Relaxed structures: MgTiNi

Films of MgTiNi with (100) faces were cut to different thicknesses. Each has the bulk's composition, and bare surfaces. Indices refer to the conventional cell of the ordered crystal (P4/nmm). The in-plane lattice was held at the bulk's, and all atoms relaxed.

The (100) surface of MgTiNi (P4/nmm), 4.5 Å film, relaxed in r2SCAN (VASP):
9
Lattice="3.0061 0 0 0 10.371 0 0 0 15.9936" pbc="T T F"
Ni 0 3.359 6.327
Ti 0 5.889 6.521
Mg 0 9.029 6.556
Mg 1.503 1.31 7.997
Ti 1.503 4.192 7.997
Ni 1.503 7.216 7.997
Mg 0 9.029 9.438
Ti 0 5.889 9.473
Ni 0 3.359 9.667

The (100) surface of MgTiNi (P4/nmm), 4.5 Å film, relaxed in PBEsol (VASP):
9
Lattice="2.9938 0 0 0 10.327 0 0 0 15.9936" pbc="T T F"
Ni 0 3.34 6.359
Ti 0 5.853 6.508
Mg 0 8.978 6.556
Mg 1.497 1.346 7.997
Ti 1.497 4.22 7.997
Ni 1.497 7.155 7.997
Mg 0 8.978 9.437
Ti 0 5.853 9.485
Ni 0 3.34 9.635

The (100) surface of MgTiNi (P4/nmm), 6.0 Å film, relaxed in r2SCAN (VASP):
12
Lattice="3.0061 0 0 0 10.371 0 0 0 17.4904" pbc="T T F"
Ni 0 3.341 6.415
Ti 0 5.844 6.47
Mg 0 9.111 6.626
Ni 1.503 7.258 7.64
Mg 1.503 1.335 7.769
Ti 1.503 4.206 8.12
Ti 0 6.165 9.37
Mg 0 9.036 9.721
Ni 0 3.113 9.85
Mg 1.503 1.26 10.865
Ti 1.503 4.527 11.02
Ni 1.503 7.03 11.075

The (100) surface of MgTiNi (P4/nmm), 6.0 Å film, relaxed in PBEsol (VASP):
12
Lattice="2.9938 0 0 0 10.327 0 0 0 17.4904" pbc="T T F"
Ni 0 3.356 6.417
Ti 0 5.834 6.484
Mg 0 9.076 6.654
Mg 1.497 1.362 7.733
Ni 1.497 7.219 7.693
Ti 1.497 4.214 8.105
Ti 0 6.113 9.386
Ni 0 3.108 9.798
Mg 0 8.965 9.757
Mg 1.497 1.251 10.836
Ti 1.497 4.493 11.006
Ni 1.497 6.971 11.074

The (100) surface of MgTiNi (P4/nmm), 7.5 Å film, relaxed in r2SCAN (VASP):
15
Lattice="3.0061 0 0 0 10.371 0 0 0 18.9872" pbc="T T F"
Ni 0 3.4 6.41
Ti 0 5.903 6.534
Mg 0 9.063 6.471
Mg 1.503 1.268 7.717
Ni 1.503 7.332 7.786
Ti 1.503 4.215 8.11
Ni 0 2.701 9.494
Ti 0 6.162 9.494
Mg 0 9.162 9.494
Ti 1.503 4.215 10.878
Ni 1.503 7.332 11.201
Mg 1.503 1.268 11.27
Ti 0 5.903 12.453
Mg 0 9.063 12.516
Ni 0 3.4 12.577

The (100) surface of MgTiNi (P4/nmm), 7.5 Å film, relaxed in PBEsol (VASP):
15
Lattice="2.9938 0 0 0 10.327 0 0 0 18.9872" pbc="T T F"
Ni 0 3.362 6.449
Ti 0 5.865 6.53
Mg 0 9.021 6.491
Mg 1.497 1.286 7.751
Ni 1.497 7.269 7.807
Ti 1.497 4.229 8.099
Ni 0 2.784 9.494
Ti 0 6.116 9.494
Mg 0 9.081 9.494
Ti 1.497 4.229 10.888
Mg 1.497 1.286 11.236
Ni 1.497 7.269 11.18
Ni 0 3.362 12.538
Ti 0 5.865 12.457
Mg 0 9.021 12.496
